Relaxed structures: CaCuBi

One point defect at a time was put into CaCuBi: Ca vacancy; Bi-on-Ca antisite. The perfect cell has 27 atoms. Its lattice was held, and the atoms relaxed.

CaCuBi (P31m), relaxed in r2SCAN:
{"group": "P31m", "cell": {"a": 7.315, "c": 4.588}, "sites": [["Bi", "1a", 0, 0, 0.0001], ["Bi", "2b", "1/3", "2/3", 0.4999], ["Ca", "3c", 0, 0.569, 0.9999], ["Cu", "3c", 0, 0.2328, 0.5001]]}

CaCuBi (P31m), relaxed in PBEsol:
{"group": "P31m", "cell": {"a": 7.178, "c": 4.595}, "sites": [["Bi", "1a", 0, 0, 0.9998], ["Bi", "2b", "1/3", "2/3", 0.5001], ["Ca", "3c", 0, 0.4371, 0.0001], ["Cu", "3c", 0, 0.7702, 0.4998]]}

A neutral Ca vacancy in CaCuBi (P31m), 27-atom cell, relaxed in r2SCAN (doubtful: the result may have an error that comes from the set-up or the analysis):
26
Lattice="-7.3151 0 -4.5875 3.6576 6.3351 -4.5875 3.6576 -6.3351 -4.5875" pbc="T T T"
Cu -1.563 0 -11.57
Cu 0.739 -1.575 -11.394
Cu 0.739 1.575 -11.394
Ca -1.622 -2.917 -9.123
Bi -0.076 0 -9.126
Ca 3.115 0 -9.105
Ca -1.622 2.917 -9.123
Bi -0.012 -4.365 -6.897
Bi 3.66 -2.165 -6.898
Bi -3.722 -2.012 -6.854
Cu 0.835 -1.686 -6.872
Cu -1.765 0 -6.898
Cu 0.835 1.686 -6.872
Bi -3.722 2.012 -6.854
Bi 3.66 2.165 -6.898
Bi -0.012 4.365 -6.897
Bi 0.093 0 -4.712
Ca 3.277 0 -4.658
Ca 2.087 -3.651 -4.596
Ca -1.618 -2.65 -4.631
Ca -1.618 2.65 -4.631
Ca 2.087 3.651 -4.596
Bi -7.005 0 -4.538
Cu 0.775 -1.423 -2.364
Cu 0.775 1.423 -2.364
Cu -1.512 0 -2.167

A neutral Ca vacancy in CaCuBi (P31m), 27-atom cell, relaxed in PBEsol (doubtful: the result may have an error that comes from the set-up or the analysis):
26
Lattice="-7.1776 0 -4.5948 3.5888 6.216 -4.5948 3.5888 -6.216 -4.5948" pbc="T T T"
Cu -1.571 0 -11.637
Cu 0.725 -1.543 -11.408
Cu 0.725 1.543 -11.408
Bi -0.096 0 -9.189
Ca -1.604 -2.887 -9.142
Ca 3.065 0 -9.13
Ca -1.604 2.887 -9.142
Bi -0.011 -4.284 -6.915
Bi 3.58 -2.112 -6.909
Bi -3.645 -1.949 -6.855
Cu 0.772 -1.56 -6.909
Cu -1.625 0 -6.886
Cu 0.772 1.56 -6.909
Bi -3.645 1.949 -6.855
Bi 3.58 2.112 -6.909
Bi -0.011 4.284 -6.915
Bi 0.111 0 -4.668
Ca 3.266 0 -4.662
Ca 2.038 -3.564 -4.598
Ca -1.597 -2.621 -4.635
Ca -1.597 2.621 -4.635
Ca 2.038 3.564 -4.598
Bi -6.828 0 -4.541
Cu 0.759 -1.414 -2.352
Cu 0.759 1.414 -2.352
Cu -1.493 0 -2.144

A neutral Bi-on-Ca antisite in CaCuBi (P31m), 27-atom cell, relaxed in r2SCAN (doubtful: the result may have an error that comes from the set-up or the analysis):
27
Lattice="-7.3151 0 -4.5875 3.6576 6.3351 -4.5875 3.6576 -6.3351 -4.5875" pbc="T T T"
Cu -1.611 0 -11.673
Cu 0.714 -1.347 -11.457
Cu 0.714 1.347 -11.457
Ca -1.591 -2.853 -9.234
Ca 3.003 0 -9.185
Ca -1.591 2.853 -9.234
Bi -0.172 0 -9.136
Bi -3.605 -2.188 -6.92
Bi 3.651 -2.052 -6.902
Cu 0.843 -1.35 -6.856
Cu 0.843 1.35 -6.856
Bi 3.651 2.052 -6.902
Bi -3.605 2.188 -6.92
Bi -0.127 -4.148 -6.803
Bi -0.127 4.148 -6.803
Cu -1.625 0 -6.678
Ca 2.088 -3.665 -4.637
Bi -3.811 0 -4.578
Ca 2.088 3.665 -4.637
Ca -1.606 -2.615 -4.462
Ca 3.34 0 -4.549
Ca -1.606 2.615 -4.462
Bi 0.173 0 -4.442
Cu 0.942 -1.706 -2.417
Cu 0.942 1.706 -2.417
Cu -2.004 0 -2.197
Bi 0.088 0 -0.221

A neutral Bi-on-Ca antisite in CaCuBi (P31m), 27-atom cell, relaxed in PBEsol (doubtful: the result may have an error that comes from the set-up or the analysis):
27
Lattice="-7.1776 0 -4.5948 3.5888 6.216 -4.5948 3.5888 -6.216 -4.5948" pbc="T T T"
Cu -1.642 0 -11.653
Cu 0.758 -1.414 -11.369
Cu 0.758 1.414 -11.369
Ca -1.593 -2.892 -9.215
Bi -0.192 0 -9.178
Ca 2.982 0 -9.165
Ca -1.593 2.892 -9.215
Cu 0.823 -1.404 -6.958
Cu 0.823 1.404 -6.958
Bi -3.6 -2.098 -6.949
Bi 3.57 -2.077 -6.913
Bi -3.6 2.098 -6.949
Bi 3.57 2.077 -6.913
Bi -0.057 -4.105 -6.803
Cu -1.64 0 -6.766
Bi -0.057 4.105 -6.803
Ca 2.037 -3.574 -4.609
Bi -7.008 0 -4.61
Bi -3.687 0 -4.563
Bi 0.186 0 -4.628
Ca 3.331 0 -4.624
Ca 2.037 3.574 -4.609
Ca -1.597 -2.595 -4.54
Ca -1.597 2.595 -4.54
Cu 0.728 -1.471 -2.38
Cu 0.728 1.471 -2.38
Cu -1.645 0 -2.241
